CaSnSe2 (R-3m)

CaSnSe2 was modelled from PbSnS2 (R-3m) by replacing S by Se, then replacing Pb by Ca.

How was it computed?
PBE: plane-wave DFT (Quantum ESPRESSO), gave the structure
MACE-MPA-0: machine-learned potential, relaxed for itself
revTPSS: meta-GGA DFT (VASP), at the PBE geometry

Computing times, on virtual CPUs of a shared server
Method | k-points | One run
PBE (Quantum ESPRESSO) | 10×10×10 | 3.1 min on 8 CPUs
revTPSS (VASP) | 10×10×10 | not given
MACE-MPA-0 | n/a | under 1 s on 1 CPU
One run is the wall time to compute the 4-atom cell from scratch, at fixed geometry with those k-points, plus any analysis of its bands, orbitals and charges, which differs between methods.

Where are the atoms?
The crystal is trigonal (R-3m). Its primitive cell in JSON:
{"lattice_angstrom": [[2.1295, 3.6884, 0.0], [-4.2589, 0.0, 0.0], [0.0, -2.4589, 7.0292]], "species": ["Se", "Se", "Sn", "Ca"], "fractional": [[0.5056, 0.2528, 0.7583], [0.4944, 0.7472, 0.2417], [0.0, 0.5, 0.5], [0.0, 0.0, 0.0]]}

Ca has 6 Se at 2.99 Å; Sn has 6 Se at 3.06 Å.

What does the calculation predict?
Band gap (eV): PBE gives 0.96, revTPSS gives 1.04
Formation energy (eV/atom): PBE gives −1.195, MACE-MPA-0 gives −1.191
Volume per atom (Å³): PBE gives 27.60, MACE-MPA-0 gives 27.88
Bulk modulus (GPa): MACE-MPA-0 gives 49
Harmonic-mean electron mass (m_e): PBE gives 0.201, revTPSS gives 0.210
Harmonic-mean hole mass (m_e): PBE gives 0.27, revTPSS gives 0.29

In PBE the gap is direct; the valence edge is mainly Se p and Sn s; the conduction edge is mainly Sn p and Se s.

What is known of its stability?
At 0 K, MACE-MPA-0 finds no imaginary vibration in a supercell of 16 atoms.